Computed properties of Li2AgAsSe2S2 (Fmm2)

Li2AgAsSe2S2 was modelled from Li2AgAsS4 (I-42m) by replacing 50% of the S by Se in an ordered pattern.

How was it computed?
PBEsol: plane-wave DFT (VASP), gave the structure
HSE06: hybrid DFT (VASP), relaxed for itself
PET-MAD-S 1.6: machine-learned potential, relaxed for itself

Computing times, on virtual CPUs of a shared Intel Xeon server
Method | k-points | One run
PBEsol (VASP) | 6×6×6 | not given
r2SCAN (GPAW) | 6×6×6 | 3.7 min on 6 CPUs
MVS (VASP) | 6×6×6 | not given
DD-RSH-CAM (VASP) | 4×4×4 | not given
HSE06 (VASP) | 3×3×3 | not given
PET-MAD-S 1.6 | n/a | under 1 s on 1 CPU
One run is the wall time to compute the 8-atom cell from scratch, at fixed geometry with those k-points, plus any analysis of its bands, orbitals and charges, which differs between methods. One run of DD-RSH-CAM (VASP) leaves out the run for its permittivity. Semilocal runs correct the energies, forces and stresses of HSE06 (VASP) for a coarse k-mesh, and a single run's time leaves them out.

The formation energy's elemental references include the S8 molecule. The HSE06 k-mesh is coarse, which can put its gap about 0.05 eV off.

What does the calculation predict?
Property | Method and value
Band gap (eV) | PBEsol gives 0.97, HSE06 gives 2.26
Formation energy (eV/atom) | PBEsol gives −0.520, HSE06 gives −0.636, PET-MAD-S 1.6 gives −0.650
Volume per atom (Å³) | PBEsol gives 21.81, HSE06 gives 22.54, PET-MAD-S 1.6 gives 22.41
Bulk modulus (GPa) | PBEsol gives 38, PET-MAD-S 1.6 gives 36

In PBEsol the gap is indirect; the valence edge is mainly Se p, Ag d and S p; the conduction edge is mainly Se p and As s.

What is known of its stability?
At 0 K, PBEsol finds no imaginary vibration at the zone centre. Its PBEsol energy of mixing from Li2AgAsS4 and Li2AgAsSe4 in the I-42m structure is +3 meV/atom.

Where are the atoms?
The crystal is orthorhombic (Fmm2). Its primitive cell in POSCAR format:
Li2AgAsSe2S2
1.0
-2.8108 2.8108 5.3671
2.8108 -2.8108 5.3671
2.8908 2.8908 -5.3671
Li S Se As Ag
2 2 2 1 1
Direct
0.2632 0.7632 0.5
0.7632 0.2632 0.5
0.1516 0.5931 0
0.5931 0.1516 0
0.3889 0.3889 0.5315
0.8575 0.8575 0.4685
0.4977 0.4977 0
0.9849 0.9849 0